Mg2ZrAgAuGa2 (P2/m)

Mg2ZrAgAuGa2 was derived from Mg2ScAu2Ga2 (R-3m) by replacing Sc by Hf, then replacing Hf by Zr, then replacing 50% of the Au by Ag in an ordered pattern.

The geometry is from r2SCAN (VASP, 450 eV cutoff) under symmetry constraints. Values from PBEsol (GPAW) and the machine-learned potential PET-MAD-S 1.6 follow a separate relaxation.

Computing times, on virtual CPUs of a shared Intel Xeon server
Method | k-points | One run
r2SCAN (VASP) | 7×4×4 | not given
PBEsol (GPAW) | 7×4×4 | 2.6 min on 8 CPUs
LAK (VASP) | 7×4×4 | not given
PET-MAD-S 1.6 | n/a | under 1 s on 1 CPU
One run is the wall time to compute the 14-atom cell from scratch, at fixed geometry with those k-points, plus any analysis of its bands, orbitals and charges, which differs between methods.

Optical values are for the mean permittivity over polarisations, from direct transitions, broadened by 0.1 eV or more, and lack excitons, local fields and phonons. They have a k-mesh of their own (10×6×6), which can leave them a few per cent off. Free electrons have Gaussian fillings of 0.2 eV here, and an assumed damping of 0.1 eV. In tests on known metals, the reflectance of orange or red light was typically 5 points off, but up to 30 in coloured ones such as copper and gold. In tests on known crystals, the index and extinction at 193 nm were typically 0.1 off, and at times 0.6.

data_Mg2ZrAgAuGa2
_symmetry_space_group_name_H-M 'P2/m'
_symmetry_Int_Tables_number 10
_cell_length_a 7.615
_cell_length_b 4.391
_cell_length_c 8.325
_cell_angle_alpha 90
_cell_angle_beta 107.88
_cell_angle_gamma 90
loop_
_atom_site_label
_atom_site_fract_x
_atom_site_fract_y
_atom_site_fract_z
Mg1 0.3673 0.5 0.6061
Mg2 0.1303 0 0.3964
Zr1 0 0 0
Zr2 0.5 0.5 0
Ga1 0.3928 0 0.1749
Ga2 0.1102 0.5 0.8264
Ag1 0.2448 0.5 0.2369
Au1 0.7484 0 0.2474

At 0 K, PET-MAD-S 1.6 finds it unstable, with imaginary vibration at the zone centre (down to 32i cm⁻¹).

Property | Method and value
Formation energy (eV/atom) | r2SCAN gives −0.382, PBEsol gives −0.398, PET-MAD-S 1.6 gives −0.392
Volume per atom (Å³) | r2SCAN gives 18.92, PBEsol gives 18.65, PET-MAD-S 1.6 gives 18.79
Reflectance at 589 nm (%) | r2SCAN gives 45.4, PBEsol gives 50.0
Refractive index at 589 nm | r2SCAN gives 3.26, PBEsol gives 3.47
Extinction coefficient at 193 nm | r2SCAN gives 1.92, PBEsol gives 1.91
Bulk modulus (GPa) | PET-MAD-S 1.6 gives 87

It has no band gap in r2SCAN.